Relaxed structures: PbBPO5

One point defect at a time was put into PbBPO5: O interstitial; P interstitial; H interstitial. The perfect cell has 24 atoms. Its lattice was held, and the atoms relaxed.

A neutral O interstitial in PbBPO5 (P3121), 24-atom cell, relaxed in r2SCAN:
25
Lattice="0 0 6.8758 6.9293 0 0 -3.4647 6.001 0" pbc="T T T"
O -1.082 3.372 0.144
B 3.061 5.204 0.121
O 3.404 3.832 0.542
O 6.672 0.212 1.1
P 4.806 3.55 1.209
O -1.894 4.878 2.055
B 0.591 0.024 2.246
Pb 4.129 0.024 2.246
O 4.638 2.436 2.201
O 1.173 3.613 2.291
O 1.57 1.17 2.437
P 1.342 2.499 3.284
O 3.208 5.836 3.392
O -0.061 2.217 3.95
O 2.383 2.677 4.348
B -0.404 0.845 4.371
Pb 4.799 3.595 4.508
O -0.071 5.217 4.676
O 5.132 0.975 4.864
O 0.568 0.682 5.434
P 4.165 0.024 5.684
O -2.897 5.366 5.934
O 1.667 5.074 6.504
O 3.394 0.831 6.692
Pb 1.335 2.454 6.86

A neutral O interstitial in PbBPO5 (P3121), 24-atom cell, relaxed in PBEsol:
25
Lattice="0 0 6.8609 6.9203 0 0 -3.4602 5.9932 0" pbc="T T T"
O -1.067 3.367 0.127
B 3.052 5.188 0.114
O 3.396 3.814 0.531
O 6.65 0.21 1.096
P 4.808 3.541 1.2
O -1.891 4.874 2.057
B 0.588 0.024 2.241
Pb 4.142 0.024 2.241
O 4.644 2.424 2.202
O 1.184 3.617 2.281
O 1.569 1.167 2.426
P 1.348 2.5 3.283
O 3.19 5.831 3.386
O -0.064 2.226 3.952
B -0.408 0.853 4.368
O 2.393 2.674 4.356
Pb 4.791 3.596 4.487
O -0.085 5.221 4.642
O 5.12 0.993 4.863
O 0.575 0.682 5.424
P 4.147 0.024 5.672
O -2.886 5.359 5.919
O 1.659 5.047 6.481
O 3.375 0.82 6.701
Pb 1.331 2.444 6.857

A neutral O interstitial in PbBPO5 (P3121), 24-atom cell, relaxed in r2SCAN+rVV10:
25
Lattice="0 0 6.852 6.896 0 0 -3.448 5.9721 0" pbc="T T T"
O -1.072 3.349 0.126
B 3.043 5.18 0.122
O 3.384 3.808 0.544
O 6.64 0.223 1.095
P 4.79 3.526 1.198
O -1.872 4.855 2.04
B 0.593 0.024 2.238
Pb 4.099 0.024 2.238
O 4.627 2.414 2.192
O 1.179 3.606 2.284
O 1.576 1.164 2.437
P 1.342 2.494 3.279
O 3.192 5.796 3.381
O -0.064 2.211 3.933
B -0.405 0.84 4.355
O 2.376 2.671 4.351
Pb 4.771 3.58 4.488
O -0.087 5.19 4.653
O 5.1 0.974 4.847
O 0.573 0.68 5.411
P 4.132 0.024 5.664
O -2.875 5.339 5.917
O 1.652 5.045 6.481
O 3.361 0.829 6.675
Pb 1.323 2.44 6.84

A neutral P interstitial in PbBPO5 (P3121), 24-atom cell, spin-polarized, relaxed in r2SCAN:
25
Lattice="0 0 6.8758 6.9293 0 0 -3.4647 6.001 0" pbc="T T T"
Pb 1.212 2.51 0.142
O -1.075 3.36 0.064
B 3.002 5.361 0.154
O 3.511 3.969 0.445
P -2.03 3.762 1.162
O 6.462 0.158 1.382
O -1.776 5.169 1.793
O 0.597 3.978 1.883
Pb 4.026 0.56 2.24
B 0.624 0.064 2.328
O 4.801 2.778 2.297
O 1.394 1.369 2.406
P 1.646 4.151 3.04
P 1.566 2.213 3.737
O -3.169 5.741 3.68
O 2.82 1.939 4.495
O 0.262 1.952 4.57
Pb -2.033 3.73 4.723
B -0.214 0.524 4.776
O 5.245 0.761 4.817
O -0.249 5.282 4.931
P 4.198 0.048 5.763
O -3.157 5.985 5.996
O 1.655 5.018 6.527
O 3.661 0.997 6.811

A neutral P interstitial in PbBPO5 (P3121), 24-atom cell, spin-polarized, relaxed in PBEsol:
25
Lattice="0 0 6.8609 6.9203 0 0 -3.4602 5.9932 0" pbc="T T T"
Pb 1.244 2.493 0.123
O -1.05 3.343 0.064
B 2.995 5.354 0.161
O 3.524 3.958 0.418
P -2.01 3.752 1.164
O 6.42 0.119 1.414
O -1.77 5.171 1.801
O 0.627 4.004 1.855
B 0.612 0.06 2.339
Pb 3.988 0.548 2.252
O 4.804 2.769 2.311
O 1.361 1.379 2.387
P 1.692 4.176 3.013
P 1.555 2.234 3.722
O -3.15 5.738 3.705
O 2.809 1.926 4.493
O 0.241 1.981 4.565
Pb -2.041 3.7 4.72
B -0.215 0.549 4.783
O 5.229 0.778 4.799
O -0.236 5.243 4.866
P 4.183 0.028 5.733
O 0.305 0.044 6.021
O 1.666 4.989 6.483
O 3.616 0.955 6.796

A neutral P interstitial in PbBPO5 (P3121), 24-atom cell, spin-polarized, relaxed in r2SCAN+rVV10:
25
Lattice="0 0 6.852 6.896 0 0 -3.448 5.9721 0" pbc="T T T"
Pb 1.232 2.475 0.129
O -1.055 3.331 0.058
B 2.986 5.334 0.155
O 3.501 3.941 0.441
P -2.004 3.739 1.157
O 6.417 0.152 1.385
O -1.76 5.152 1.781
O 0.607 3.968 1.863
B 0.619 0.068 2.322
Pb 3.99 0.556 2.25
O 4.8 2.761 2.299
O 1.382 1.375 2.394
P 1.657 4.146 3.019
P 1.552 2.217 3.725
O -3.144 5.719 3.676
O 2.794 1.926 4.498
O 0.243 1.966 4.551
Pb -2.031 3.688 4.709
B -0.216 0.532 4.764
O 5.209 0.766 4.8
O -0.259 5.25 4.898
P 4.166 0.039 5.74
O 0.309 0.005 5.986
O 1.649 4.979 6.488
O 3.628 0.979 6.796

A neutral H interstitial in PbBPO5 (P3121), 24-atom cell, relaxed in r2SCAN:
25
Lattice="0 0 6.8758 6.9293 0 0 -3.4647 6.001 0" pbc="T T T"
B 2.977 5.362 0.127
O -1.114 3.224 0.225
O 3.419 3.937 0.405
P 4.72 3.559 1.202
O 6.503 0.099 1.355
O -1.859 4.879 1.96
O 4.437 2.51 2.258
Pb 0.7 5.996 2.312
O 1.522 1.08 2.423
B -2.872 5.904 2.352
O 0.739 3.462 2.504
H 3.363 2.694 3.25
P 1.271 2.325 3.31
O 3.467 5.599 3.615
O 2.639 2.636 3.979
O 0.348 1.84 4.446
B -0.246 0.462 4.709
O 5.229 0.859 4.836
Pb -1.719 3.751 4.819
O -0.315 5.59 4.875
P 4.164 0.216 5.795
O -3.199 5.967 5.95
O 1.533 5.15 6.619
O 3.576 1.166 6.798
Pb 1.328 2.423 6.829

A neutral H interstitial in PbBPO5 (P3121), 24-atom cell, relaxed in PBEsol:
25
Lattice="0 0 6.8609 6.9203 0 0 -3.4602 5.9932 0" pbc="T T T"
B 2.972 5.357 0.14
O -1.081 3.219 0.221
O 3.439 3.933 0.372
P 4.734 3.556 1.194
O 6.468 0.068 1.389
O -1.854 4.869 1.988
O 4.423 2.487 2.24
Pb 0.671 5.949 2.315
O 1.506 1.089 2.41
B -2.875 5.899 2.371
O 0.726 3.479 2.474
H 3.406 2.656 3.145
P 1.274 2.352 3.301
O 3.487 5.614 3.656
O 2.663 2.655 3.931
O 0.342 1.899 4.463
B -0.246 0.517 4.727
O 5.219 0.892 4.839
Pb -1.83 3.779 4.814
O -0.268 5.502 4.817
P 4.157 0.185 5.771
O 0.275 0.027 5.976
O 1.549 5.116 6.593
O 3.519 1.11 6.781
Pb 1.343 2.382 6.838

A neutral H interstitial in PbBPO5 (P3121), 24-atom cell, relaxed in r2SCAN+rVV10:
25
Lattice="0 0 6.852 6.896 0 0 -3.448 5.9721 0" pbc="T T T"
B 2.958 5.325 0.121
O -1.119 3.174 0.214
O 3.38 3.903 0.43
P 4.697 3.526 1.2
O 6.49 0.128 1.325
O -1.829 4.858 1.927
O 4.429 2.498 2.282
B -2.842 5.88 2.324
Pb 0.706 5.967 2.319
O 1.551 1.073 2.421
O 0.718 3.431 2.467
P 1.269 2.319 3.298
H 3.354 2.709 3.262
O 3.444 5.559 3.574
O 2.618 2.666 3.983
O 0.347 1.817 4.427
B -0.247 0.439 4.678
O 5.2 0.847 4.815
Pb -1.684 3.73 4.791
O -0.365 5.624 4.878
P 4.132 0.232 5.789
O -3.181 5.896 5.907
O 1.508 5.117 6.598
O 3.58 1.186 6.81
Pb 1.303 2.401 6.807
